Hexagonal BaAg2Si from first principles

This crystal was derived from BaCu2Si (P63/mmc) by replacing Cu by Li, then replacing Li by Ag.

Structure relaxed by r2SCAN in the program VASP. Also run on that structure: the hybrid HSE06 (VASP). Relaxed separately: PBEsol (GPAW) and the machine-learned potential PET-MAD-S 1.6.

Computing times, on virtual CPUs of a shared AMD EPYC server
Method | k-points | One run
r2SCAN (VASP) | 10×10×4 | not given
r2SCAN (GPAW) | 10×10×4 | 2 min on 8 CPUs
PBEsol (GPAW) | 10×10×4 | 2.3 min on 2 CPUs
LAK (VASP) | 10×10×4 | not given
HSE06 (VASP) | 8×8×4 | not given
HSEsol (VASP) | 8×8×4 | not given
PET-MAD-S 1.6 | n/a | under 1 s on 1 CPU
One run is the wall time to compute the 8-atom cell from scratch, at fixed geometry with those k-points, plus any analysis of its bands, orbitals and charges, which differs between methods. HSE06 (VASP) takes its exact exchange from every second k-point along each axis. HSEsol (VASP) takes its exact exchange from every second k-point along each axis.

HSE06 tends to make a metal's bands too wide and its moments too large, so a GGA is often nearer to measurement. The density of states is a broadened average over interpolated bands, and can be 20% or more from the value at the Fermi level itself.

The crystal is hexagonal (P63/mmc). Its primitive cell in JSON:
{"lattice_angstrom": [[4.5446, 0.0, 0.0], [-2.2723, 3.9357, 0.0], [0.0, 0.0, 11.3258]], "species": ["Si", "Si", "Ag", "Ag", "Ag", "Ag", "Ba", "Ba"], "fractional": [[0.0, 0.0, 0.0], [0.0, 0.0, 0.5], [0.3333, 0.6667, 0.5455], [0.6667, 0.3333, 0.4545], [0.6667, 0.3333, 0.0455], [0.3333, 0.6667, 0.9545], [0.3333, 0.6667, 0.25], [0.6667, 0.3333, 0.75]]}

Formation energy (eV/atom): r2SCAN gives −0.193, PBEsol gives −0.196, PET-MAD-S 1.6 gives −0.181
Volume per atom (Å³): r2SCAN gives 25.32, PBEsol gives 24.55, PET-MAD-S 1.6 gives 25.53
Bulk modulus (GPa): PET-MAD-S 1.6 gives 46
Density of states at E_F (states/eV per atom): r2SCAN gives 0.39, HSE06 gives 0.29, PBEsol gives 0.44

It has no band gap in r2SCAN. It has none in HSE06 or HSEsol either.

At 0 K, PET-MAD-S 1.6 finds no imaginary vibration in a supercell of 32 atoms.